Relaxed structures: HfTiSi4

A uniaxial stress strained HfTiSi4 along [100]. Positive strain is tensile. Indices refer to the conventional cell of the ordered crystal (Amm2). The atoms and the rest of the lattice relaxed, so that the only stress is the imposed one.

HfTiSi4 (Amm2), -0.75% uniaxial strain along [100], relaxed in PBE (VASP):
{"group": "Amm2", "cell": {"a": 3.589, "b": 3.621, "c": 14.16}, "sites": [["Hf", "2b", 0.5, 0, 0.8937], ["Si", "2a", 0, 0, 0.4513], ["Si", "2a", 0, 0, 0.7437], ["Si", "2b", 0.5, 0, 0.2442], ["Si", "2b", 0.5, 0, 0.564], ["Ti", "2a", 0, 0, 0.103]]}

HfTiSi4 (Amm2), +0.75% uniaxial strain along [100], relaxed in PBE (VASP):
{"group": "Amm2", "cell": {"a": 3.644, "b": 3.605, "c": 14.1}, "sites": [["Hf", "2b", 0.5, 0, 0.106], ["Si", "2a", 0, 0, 0.2557], ["Si", "2a", 0, 0, 0.5488], ["Si", "2b", 0.5, 0, 0.4364], ["Si", "2b", 0.5, 0, 0.7561], ["Ti", "2a", 0, 0, 0.8971]]}

HfTiSi4 (Amm2), +1.5% uniaxial strain along [100], relaxed in PBE (VASP):
{"group": "Amm2", "cell": {"a": 3.671, "b": 3.597, "c": 14.07}, "sites": [["Hf", "2b", 0.5, 0, 0.1058], ["Si", "2a", 0, 0, 0.2554], ["Si", "2a", 0, 0, 0.5488], ["Si", "2b", 0.5, 0, 0.4365], ["Si", "2b", 0.5, 0, 0.7563], ["Ti", "2a", 0, 0, 0.8972]]}

HfTiSi4 (Amm2), +1.5% uniaxial strain along [100], other dimensions held, relaxed in PBE (VASP):
{"group": "Amm2", "cell": {"a": 3.671, "b": 3.612, "c": 14.13}, "sites": [["Hf", "2b", 0.5, 0, 0.106], ["Si", "2a", 0, 0, 0.2555], ["Si", "2a", 0, 0, 0.5488], ["Si", "2b", 0.5, 0, 0.4367], ["Si", "2b", 0.5, 0, 0.7561], ["Ti", "2a", 0, 0, 0.897]]}
